Relaxed structures: ZrNi2Si2

In ZrNi2Si2, one Si atom in 10 was replaced by In or Sb. All runs used one cell of 25 atoms, in which the atoms and the lattice relaxed.

In substituting for Si in ZrNi2Si2 (I4/mmm), 1 in 10, relaxed in r2SCAN (our DFT code):
{"group": "I4", "cell": {"a": 8.485, "c": 9.732}, "sites": [["In", "2a", 0, 0, 0.2234], ["Ni", "4b", 0, 0.5, 0.3481], ["Ni", "8c", 0.0986, 0.201, 0.8443], ["Ni", "8c", 0.1064, 0.2162, 0.3645], ["Si", "2a", 0, 0, 0.9658], ["Si", "8c", 0.1023, 0.6988, 0.7193], ["Si", "8c", 0.1034, 0.6968, 0.4792], ["Zr", "2a", 0, 0, 0.6], ["Zr", "8c", 0.1018, 0.6913, 0.0964]]}

In substituting for Si in ZrNi2Si2 (I4/mmm), 1 in 10, relaxed in PBEsol (our DFT code):
{"group": "I4", "cell": {"a": 8.434, "c": 9.727}, "sites": [["In", "2a", 0, 0, 0.2212], ["Ni", "4b", 0, 0.5, 0.3482], ["Ni", "8c", 0.0986, 0.2015, 0.8441], ["Ni", "8c", 0.1057, 0.2147, 0.3645], ["Si", "2a", 0, 0, 0.966], ["Si", "8c", 0.1029, 0.6985, 0.719], ["Si", "8c", 0.1036, 0.6965, 0.4801], ["Zr", "2a", 0, 0, 0.6], ["Zr", "8c", 0.1018, 0.6915, 0.0964]]}

In substituting for Si in ZrNi2Si2 (I4/mmm), 1 in 10, relaxed in optPBE-vdW (VASP):
{"group": "I4", "cell": {"a": 8.574, "c": 9.83}, "sites": [["In", "2a", 0, 0, 0.2226], ["Ni", "4b", 0, 0.5, 0.3476], ["Ni", "8c", 0.0984, 0.2014, 0.8437], ["Ni", "8c", 0.1063, 0.216, 0.3654], ["Si", "2a", 0, 0, 0.966], ["Si", "8c", 0.1029, 0.6987, 0.7184], ["Si", "8c", 0.1036, 0.6964, 0.4802], ["Zr", "2a", 0, 0, 0.6], ["Zr", "8c", 0.1016, 0.6913, 0.0964]]}

In substituting for Si in ZrNi2Si2 (I4/mmm), 1 in 10, relaxed in HSE06 (our DFT code):
{"group": "I4", "cell": {"a": 8.517, "c": 9.62}, "sites": [["In", "2a", 0, 0, 0.2274], ["Ni", "4b", 0, 0.5, 0.3474], ["Ni", "8c", 0.0982, 0.1998, 0.8445], ["Ni", "8c", 0.1076, 0.2188, 0.3646], ["Si", "2a", 0, 0, 0.9664], ["Si", "8c", 0.1014, 0.6994, 0.7199], ["Si", "8c", 0.1033, 0.6971, 0.4772], ["Zr", "2a", 0, 0, 0.5997], ["Zr", "8c", 0.1014, 0.6918, 0.0968]]}

Sb substituting for Si in ZrNi2Si2 (I4/mmm), 1 in 10, relaxed in r2SCAN (our DFT code):
{"group": "I4", "cell": {"a": 8.474, "c": 9.752}, "sites": [["Ni", "4b", 0, 0.5, 0.3492], ["Ni", "8c", 0.1006, 0.202, 0.8454], ["Ni", "8c", 0.1052, 0.2137, 0.3622], ["Sb", "2a", 0, 0, 0.2216], ["Si", "2a", 0, 0, 0.9606], ["Si", "8c", 0.0998, 0.6991, 0.7199], ["Si", "8c", 0.1027, 0.6972, 0.4807], ["Zr", "2a", 0, 0, 0.6024], ["Zr", "8c", 0.1017, 0.6933, 0.096]]}

Sb substituting for Si in ZrNi2Si2 (I4/mmm), 1 in 10, relaxed in PBEsol (our DFT code):
{"group": "I4", "cell": {"a": 8.423, "c": 9.746}, "sites": [["Ni", "4b", 0, 0.5, 0.3492], ["Ni", "8c", 0.1006, 0.2021, 0.8453], ["Ni", "8c", 0.105, 0.213, 0.3621], ["Sb", "2a", 0, 0, 0.2207], ["Si", "2a", 0, 0, 0.9613], ["Si", "8c", 0.1, 0.699, 0.7194], ["Si", "8c", 0.1027, 0.697, 0.4812], ["Zr", "2a", 0, 0, 0.6021], ["Zr", "8c", 0.1016, 0.6939, 0.0963]]}

Sb substituting for Si in ZrNi2Si2 (I4/mmm), 1 in 10, relaxed in optPBE-vdW (VASP):
{"group": "I4", "cell": {"a": 8.564, "c": 9.852}, "sites": [["Ni", "4b", 0, 0.5, 0.3489], ["Ni", "8c", 0.1006, 0.2024, 0.8447], ["Ni", "8c", 0.1053, 0.2139, 0.3633], ["Sb", "2a", 0, 0, 0.221], ["Si", "2a", 0, 0, 0.96], ["Si", "8c", 0.1001, 0.6989, 0.719], ["Si", "8c", 0.1029, 0.6968, 0.4816], ["Zr", "2a", 0, 0, 0.6023], ["Zr", "8c", 0.1015, 0.6935, 0.0961]]}

Sb substituting for Si in ZrNi2Si2 (I4/mmm), 1 in 10, relaxed in HSE06 (our DFT code):
{"group": "I4", "cell": {"a": 8.49, "c": 9.657}, "sites": [["Ni", "4b", 0, 0.5, 0.3491], ["Ni", "8c", 0.1005, 0.2017, 0.8457], ["Ni", "8c", 0.105, 0.2138, 0.3617], ["Sb", "2a", 0, 0, 0.2224], ["Si", "2a", 0, 0, 0.9596], ["Si", "8c", 0.0994, 0.6993, 0.721], ["Si", "8c", 0.1026, 0.6975, 0.4797], ["Zr", "2a", 0, 0, 0.6022], ["Zr", "8c", 0.1014, 0.694, 0.0964]]}
